Computed properties of K3In2Br5 (I4/mmm)

The starting structure is a calculated one, made by putting other elements into a structure from the Materials Project or the Crystallography Open Database and relaxing it with the learned potential PET-OMat.

Method
The geometry is from HSE06 (our DFT code, 420 eV cutoff) under symmetry constraints. Values from r2SCAN (our DFT code) and r2SCAN+SOC (our DFT code) follow a separate relaxation.

Computing times, on virtual CPUs of a shared AMD EPYC server
Method | k-points | One run
HSE06 (our DFT code) | 3×3×3 | 34 s on 2 CPUs
r2SCAN (our DFT code) | 5×5×5 | 60 s on 1 CPU
r2SCAN+SOC (our DFT code) | 5×5×5 | 60 s on 2 CPUs
TASK (VASP) | 5×5×5 | not given
CAM-B3LYP (our DFT code) | 3×3×3 | 57 s on 2 CPUs
One run is the wall time to compute the 10-atom cell from scratch, at fixed geometry with those k-points, plus any analysis of its bands, orbitals and charges, which differs between methods. Semilocal runs correct the energies, forces and stresses of HSE06 (our DFT code) and CAM-B3LYP (our DFT code) for a coarse k-mesh, and a single run's time leaves them out.

The formation energy's elemental references include the Br2 molecule. The HSE06 k-mesh is coarse, which can put its gap about 0.05 eV off.

Structure
data_K3In2Br5
_symmetry_space_group_name_H-M 'I4/mmm'
_symmetry_Int_Tables_number 139
_cell_length_a 4.722
_cell_length_b 4.722
_cell_length_c 33.385
_cell_angle_alpha 90
_cell_angle_beta 90
_cell_angle_gamma 90
loop_
_atom_site_label
_atom_site_fract_x
_atom_site_fract_y
_atom_site_fract_z
K1 0 0 0
K2 0 0 0.1994
Br1 0 0 0.5
Br2 0 0 0.0996
Br3 0 0 0.2995
In1 0 0 0.4001

K has 6 Br at 3.33 to 3.34 Å; In has 6 Br at 3.33 to 3.36 Å.

Stability
At 0 K, HSE06 finds no imaginary vibration at the zone centre, though PBEsol in our DFT code finds a vibration that is very soft or unstable.

Properties
Property | HSE06 | r2SCAN | r2SCAN+SOC
Band gap (eV) | 2.52 | 2.07 | 2.03
Formation energy (eV/atom) | −1.456 | −1.570 | −1.566
Volume per atom (Å³) | 37.22 | 36.17 | 36.16
Harmonic-mean electron mass (m_e) | n/a | 0.361 | 0.362
Harmonic-mean hole mass (m_e) | n/a | 0.45 | 0.44

In HSE06 the gap is direct. TASK in the program VASP disagrees on the band gap, giving 3.45 eV. LDA in the program VASP disagrees on the volume per atom, giving 32.35 Å³.